Relaxed structures: La

The outermost plane of La on both faces of a (0001) film of La was replaced by Ca, Sc or Nd. The film has 3 atoms in its cell. They relaxed, at the in-plane lattice that an earlier step gave it.

A (0001) film of La, about 9 Å thick, relaxed in PBE (VASP):
3
Lattice="3.7867 0 0 -1.8933 3.2793 0 0 0 19.0713" pbc="T T F"
La 0 2.186 6.546
La 1.893 1.093 9.536
La 0 2.186 12.526

A (0001) film of La, about 9 Å thick, with Ca for the outermost La, relaxed in PBE (VASP):
3
Lattice="3.7867 0 0 -1.8933 3.2793 0 0 0 18.9816" pbc="T T F"
Ca 0 2.186 6.42
La 1.893 1.093 9.491
Ca 0 2.186 12.562

A (0001) film of La, about 9 Å thick, with Sc for the outermost La, relaxed in PBE (VASP):
3
Lattice="3.7867 0 0 -1.8933 3.2793 0 0 0 18.9816" pbc="T T F"
Sc 0 2.186 6.84
La 1.893 1.093 9.491
Sc 0 2.186 12.141
